Relaxed structures: CdZnS2

Films of CdZnS2 with (11-20) faces were cut to different thicknesses. Each has the bulk's composition, and bare surfaces. Indices refer to the conventional cell of the ordered crystal (R3m). The in-plane lattice was held at the bulk's, and all atoms relaxed.

The (11-20) surface of CdZnS2 (R3m), 3.9 Å film, relaxed in PBEsol (VASP):
8
Lattice="6.9047 0.0001 0 -2.2495 6.4446 0 0 0 14.9707" pbc="T T F"
S 5.482 0.856 6.211
S 1.107 4.21 6.472
Zn 1.398 6.362 7.133
Cd -0.965 3.072 7.179
Zn 2.523 3.14 7.838
Cd -2.09 6.294 7.792
S 2.232 0.988 8.499
S 4.357 4.078 8.759

The (11-20) surface of CdZnS2 (R3m), 5.9 Å film, relaxed in PBEsol (VASP):
12
Lattice="6.9047 0.0001 0 -2.2495 6.4446 0 0 0 16.9413" pbc="T T F"
S 5.615 0.733 6.266
S 1.25 4.125 6.473
Cd -0.95 3.097 6.779
Zn 1.402 6.328 6.959
Cd 6.736 0.127 8.471
S 2.265 0.951 8.471
Zn 2.18 3.352 8.471
S 4.403 4.061 8.471
Zn 1.402 6.328 9.982
Cd -0.95 3.097 10.162
S 1.25 4.125 10.468
S 5.615 0.733 10.676

The (11-20) surface of CdZnS2 (R3m), 7.9 Å film, relaxed in PBEsol (VASP):
16
Lattice="6.9047 0.0001 0 -2.2495 6.4446 0 0 0 18.912" pbc="T T F"
S 5.582 0.755 6.157
S 1.253 4.12 6.52
Cd -0.922 3.051 6.914
Zn 1.452 6.319 7.034
Cd 6.834 0.064 8.209
Zn 2.246 3.295 8.421
S 2.304 0.918 8.509
S 4.449 4.034 8.582
S 5.574 0.812 10.33
S 1.18 4.141 10.403
Zn 3.37 0.073 10.491
Cd 5.71 3.286 10.703
Zn 2.576 3.097 11.878
Cd -2.047 6.273 11.998
S 2.378 0.898 12.392
S 4.457 3.978 12.755
